Relaxed structures: RuI3

In RuI3, every Ru atom was replaced by Fe, Sb or Ir. Each began in the structure of RuI3, and the atoms and the lattice relaxed within its symmetry.

RuI3 (C2/m), spin-polarized, relaxed in r2SCAN+rVV10:
{"group": "C2/m", "cell": {"a": 6.838, "b": 11.848, "c": 6.815, "beta": 108.92}, "sites": [["I", "4i", 0.219, 0, 0.2385], ["I", "8j", 0.2463, 0.1783, 0.7656], ["Ru", "4g", 0, 0.1663, 0]]}

RuI3 (C2/m), spin-polarized, relaxed in rVV10:
{"group": "C2/m", "cell": {"a": 6.899, "b": 11.967, "c": 6.801, "beta": 109.12}, "sites": [["I", "4i", 0.2255, 0, 0.2438], ["I", "8j", 0.2476, 0.1758, 0.7607], ["Ru", "4g", 0, 0.1662, 0]]}

FeI3 (C2/m), spin-polarized, relaxed in r2SCAN+rVV10:
{"group": "C2/m", "cell": {"a": 6.961, "b": 12.047, "c": 7.069, "beta": 108.83}, "sites": [["Fe", "4g", 0, 0.1664, 0], ["I", "4i", 0.2262, 0, 0.2412], ["I", "8j", 0.247, 0.1753, 0.7628]]}

FeI3 (C2/m), spin-polarized, relaxed in rVV10 (doubtful):
{"group": "C2/m", "cell": {"a": 6.821, "b": 11.645, "c": 6.805, "beta": 107.99}, "sites": [["Fe", "4g", 0, 0.1669, 0], ["I", "4i", 0.2158, 0, 0.2359], ["I", "8j", 0.2467, 0.1791, 0.766]]}

SbI3 (C2/m), relaxed in r2SCAN+rVV10:
{"group": "C2/m", "cell": {"a": 7.411, "b": 12.845, "c": 7.379, "beta": 109.37}, "sites": [["I", "4i", 0.2451, 0, 0.2595], ["I", "8j", 0.2485, 0.1688, 0.7465], ["Sb", "4g", 0, 0.1668, 0]]}

SbI3 (C2/m), relaxed in rVV10:
{"group": "C2/m", "cell": {"a": 7.468, "b": 12.945, "c": 7.341, "beta": 109.61}, "sites": [["I", "4i", 0.2475, 0.5, 0.7335], ["I", "8j", 0.2494, 0.166, 0.7403], ["Sb", "4g", 0, 0.167, 0]]}

IrI3 (C2/m), relaxed in r2SCAN+rVV10:
{"group": "C2/m", "cell": {"a": 6.824, "b": 11.822, "c": 6.834, "beta": 108.02}, "sites": [["I", "4i", 0.2184, 0, 0.232], ["I", "8j", 0.247, 0.3238, 0.2296], ["Ir", "4g", 0, 0.1666, 0]]}

IrI3 (C2/m), relaxed in rVV10:
{"group": "C2/m", "cell": {"a": 6.928, "b": 12.005, "c": 6.796, "beta": 108.28}, "sites": [["I", "4i", 0.2219, 0, 0.2384], ["I", "8j", 0.247, 0.3248, 0.2353], ["Ir", "4g", 0, 0.1666, 0]]}

SbI3 (C2/m), held on the lattice of RuI3, relaxed in r2SCAN+rVV10:
{"group": "C2/m", "cell": {"a": 6.838, "b": 11.849, "c": 6.814, "beta": 108.97}, "sites": [["I", "4i", 0.2244, 0.5, 0.7296], ["I", "8j", 0.2498, 0.342, 0.2775], ["Sb", "4g", 0, 0.1688, 0]]}

SbI3 (C2/m), held on the lattice of RuI3, relaxed in rVV10:
{"group": "C2/m", "cell": {"a": 6.899, "b": 11.967, "c": 6.801, "beta": 109.11}, "sites": [["I", "4i", 0.2189, 0.5, 0.7308], ["I", "8j", 0.2497, 0.1561, 0.7174], ["Sb", "4g", 0, 0.1698, 0]]}
